Relaxed structures: NbSe2

Biaxial strain was applied to a sheet of NbSe2 in its plane. Positive strain is tensile. Only the atoms relaxed in the strained cells.

A sheet of NbSe2, relaxed in LDA (VASP):
3
Lattice="3.4077 0 0 -1.7039 2.9512 0 0 0 16.3585" pbc="T T F"
Se 0 1.967 6.507
Nb 0 0 8.179
Se 0 1.967 9.852

A sheet of NbSe2, -0.5% biaxial strain in its plane, relaxed in r2SCAN (VASP):
3
Lattice="3.4624 0 0 -1.7312 2.9985 0 0 0 16.3585" pbc="T T F"
Se 0 1.999 6.514
Nb 0 0 8.179
Se 0 1.999 9.845

A sheet of NbSe2, -0.5% biaxial strain in its plane, relaxed in PBEsol (GPAW):
3
Lattice="3.4002 0 0 -1.7001 2.9447 0 0 0 16.3585" pbc="T T F"
Se 0 1.963 6.502
Nb 0 0 8.179
Se 0 1.963 9.856

A sheet of NbSe2, -0.5% biaxial strain in its plane, relaxed in LDA (SIESTA):
3
Lattice="3.4026 0 0 -1.7013 2.9467 0 0 0 16.3585" pbc="T T F"
Se 0 1.964 6.493
Nb 0 0 8.179
Se 0 1.964 9.866

A sheet of NbSe2, +0.5% biaxial strain in its plane, relaxed in r2SCAN (VASP):
3
Lattice="3.4972 0 0 -1.7486 3.0286 0 0 0 16.3585" pbc="T T F"
Se 0 2.019 6.525
Nb 0 0 8.179
Se 0 2.019 9.834

A sheet of NbSe2, +0.5% biaxial strain in its plane, relaxed in PBEsol (GPAW):
3
Lattice="3.4344 0 0 -1.7172 2.9743 0 0 0 16.3585" pbc="T T F"
Se 0 1.983 6.514
Nb 0 0 8.179
Se 0 1.983 9.845

A sheet of NbSe2, +0.5% biaxial strain in its plane, relaxed in LDA (SIESTA):
3
Lattice="3.4367 0 0 -1.7184 2.9763 0 0 0 16.3585" pbc="T T F"
Se 0 1.984 6.505
Nb 0 0 8.179
Se 0 1.984 9.854

A sheet of NbSe2, +1% biaxial strain in its plane, relaxed in r2SCAN (VASP):
3
Lattice="3.5146 0 0 -1.7573 3.0437 0 0 0 16.3585" pbc="T T F"
Se 0 2.029 6.53
Nb 0 0 8.179
Se 0 2.029 9.828

A sheet of NbSe2, +1% biaxial strain in its plane, relaxed in PBEsol (GPAW):
3
Lattice="3.4515 0 0 -1.7257 2.9891 0 0 0 16.3585" pbc="T T F"
Se 0 1.993 6.52
Nb 0 0 8.179
Se 0 1.993 9.839

A sheet of NbSe2, +1% biaxial strain in its plane, relaxed in LDA (VASP):
3
Lattice="3.4423 0 0 -1.7212 2.9811 0 0 0 16.3585" pbc="T T F"
Se 0 1.987 6.52
Nb 0 0 8.179
Se 0 1.987 9.839
